Computed properties of BaBePH (P3m1)

BaBePH was built from CaBePH (P3m1) by replacing Ca by Ba.

Method
The geometry is from r2SCAN (VASP, 520 eV cutoff) under symmetry constraints. Single-point runs followed with the hybrid HSE06 (Quantum ESPRESSO).

Computing times, on virtual CPUs of a shared Intel Xeon server
Method | k-points | One run
r2SCAN (VASP) | 9×9×7 | not given
TASK (GPAW) | 9×9×7 | 42 s on 2 CPUs
r2SCAN0 (VASP) | 5×5×4 | not given
HSE06 (Quantum ESPRESSO) | 5×5×4 | not given
RPA@r2SCAN (VASP) | n/a | not given
One run is the wall time to compute the 4-atom cell from scratch, at fixed geometry with those k-points, plus any analysis of its bands, orbitals and charges, which differs between methods. The RPA's time for a cell covers about twenty starts of its program, on the primitive cell and several k-meshes, which count as one run.

The HSE06 k-mesh misses a band edge, which was reached by a step of 0.18 eV along the r2SCAN bands. The formation energy's elemental references include orthorhombic P. A mobility here is the drift mobility that phonons alone allow, with no impurities, defects or alloy disorder; a Hall mobility can be 0.6 to 2 times that. It is from the Boltzmann equation at the r2SCAN geometry, with bands fitted to a separate HSE06 run and spin–orbit coupling added. The phonons and couplings are PBEsol's, as the program for them takes no meta-GGA. The phonons are adjusted to match the speeds of sound and zone-centre vibrations of r2SCAN (VASP), and PBEsol's permittivity is lowered by a rule tuned to measured ones. In tests with r2SCAN the mobility was 0.7 to 1.2 times the highest measured one for the purest crystals (Si, Ge, GaAs and InP). Across 33 crystals this ratio was typically 1.3, as it was with PBEsol, and between 0.8 and 5 in four cases out of five. A change of under about 10% can be numerical.

Structure
data_BaBePH
_symmetry_space_group_name_H-M 'P3m1'
_symmetry_Int_Tables_number 156
_cell_length_a 4.02
_cell_length_b 4.02
_cell_length_c 4.975
_cell_angle_alpha 90
_cell_angle_beta 90
_cell_angle_gamma 120
loop_
_atom_site_label
_atom_site_fract_x
_atom_site_fract_y
_atom_site_fract_z
H1 0.3333 0.6667 0.1465
Be1 0.3333 0.6667 0.4379
P1 0.6667 0.3333 0.5144
Ba1 0 0 0.9878

Stability
At 0 K, r2SCAN finds no imaginary vibration at the zone centre. The RPA's numerical error is about 5 meV per atom in a crystal with a clear gap and 15 in one without, or at times three times that, so it doesn't resolve smaller differences. In RPA@r2SCAN (VASP), at the r2SCAN geometry, this crystal's formation energy from the elements is −0.819 eV/atom.

Properties
Method | Band gap (eV) | Formation energy (eV/atom) | Volume per atom (Å³) | Electron mobility at 300 K (mean over directions), in cm²/(V s)
r2SCAN | 1.74 | −0.806 | 17.41 | 38.6
HSE06 | 2.05 | n/a | n/a | n/a

In r2SCAN the gap is indirect; the valence edge is mainly P p and H s; the conduction edge is mainly Be p and Ba d. r2SCAN0 typically makes a semiconductor's gap 0.7 eV too wide. The hybrid r2SCAN0 in the program VASP disagrees on the band gap, giving 2.97 eV. HLE17 in the program VASP has no result, as it failed a test of convergence.